Trigonal Mg2Cd2Zn3Se7 from first principles

Mg2Cd2Zn3Se7 was built from Mg2Cd2Zn3O7 (R3m; itself made from ZnO by substitution) by replacing O by Se.

The geometry is from PBE (VASP, 520 eV cutoff) under symmetry constraints. Values from the machine-learned potential SevenNet-0+D3(BJ) follow a separate relaxation.

Computing times, on virtual CPUs of a shared server
Method | k-points | One run
PBE (VASP) | 7×7×7 | 4.4 min on 8 CPUs
SevenNet-0+D3(BJ) | n/a | under 1 s on 1 CPU
One run is the wall time to compute the 14-atom cell from scratch, at fixed geometry with those k-points, plus any analysis of its bands, orbitals and charges, which differs between methods.

The crystal is trigonal (R3m). Its primitive cell in POSCAR format:
Mg2Cd2Zn3Se7
1.0
4.198 0 0
2.099 -3.6356 0
-2.099 1.2119 -24.1332
Se Mg Zn Cd
7 2 3 2
Direct
0.3212 0.3212 0.9636
0.6066 0.6066 0.8199
0.895 0.895 0.6851
0.177 0.177 0.531
0.4656 0.4656 0.3969
0.7476 0.7476 0.2428
0.0361 0.0361 0.1083
0.0002 0.0002 0.0007
0.2854 0.2854 0.8562
0.5723 0.5723 0.7169
0.1427 0.1427 0.4282
0.7134 0.7134 0.1402
0.8581 0.8581 0.5742
0.4286 0.4286 0.2859

Mg has 4 Se at 2.58 to 2.60 Å; Zn has 4 Se at 2.48 to 2.54 Å; Cd has 4 Se at 2.64 to 2.68 Å.

Property | PBE | SevenNet-0+D3(BJ)
Band gap (eV) | 0.85 | n/a
Formation energy (eV/atom) | −0.820 | −0.790
Volume per atom (Å³) | 26.31 | 25.26
Bulk modulus (GPa) | n/a | 54
Harmonic-mean electron mass (m_e) | 0.103 | n/a
Harmonic-mean hole mass (m_e) | 0.32 | n/a
Shear modulus (GPa) | n/a | 15

In PBE the gap is direct; the valence edge is mainly Se p; the conduction edge is mainly Zn s and Se s.

At 0 K, local-orbital RPBE in the program SIESTA finds no imaginary vibration at the zone centre.